Orthorhombic NbHf3O8 from first principles

NbHf3O8 was modelled from NbTi3O8 (C222; itself made from TiO2 by substitution) by replacing Ti by Hf.

How was it computed?
VASP relaxed the cell in PBEsol, with PBE PAW potentials (O, Nb_sv, Hf_pv), a 520 eV cutoff, Gaussian smearing of 0.1 eV. A copy was also relaxed with the machine-learned potential SevenNet-l3i5.

Computing times, on virtual CPUs of a shared server
Method | k-points | One run
PBEsol (VASP) | 7×7×6 | 3.1 min on 4 CPUs
SevenNet-l3i5 | n/a | 1 s on 1 CPU
One run is the wall time to compute the 12-atom cell from scratch, at fixed geometry with those k-points, plus any analysis of its bands, orbitals and charges, which differs between methods.

What does the calculation predict?
Method | Formation energy (eV/atom) | Volume per atom (Å³) | Bulk modulus (GPa)
PBEsol | −3.334 | 13.56 | n/a
SevenNet-l3i5 | n/a | 14.11 | 180

It has no band gap in PBEsol, and the states at the Fermi level are mainly Nb d.

What is known of its stability?
At 0 K, SevenNet-l3i5 finds no imaginary vibration at the zone centre.

Where are the atoms?
The crystal is orthorhombic (C222). Its primitive cell in extended XYZ format, in Å:
12
Lattice="2.8135 -5.1428 0 2.8135 5.1428 0 0 0 5.6241" pbc="T T T"
O 4.21 0.457 4.202
O 2.813 3.043 0
O 1.417 -0.457 4.202
O 2.813 -3.043 0
O 1.417 0.457 1.422
O 2.813 -2.07 2.812
O 4.21 -0.457 1.422
O 2.813 2.07 2.812
Hf 0 0 0
Hf 1.407 -2.571 4.219
Hf 1.407 2.571 1.405
Nb 2.813 0 2.812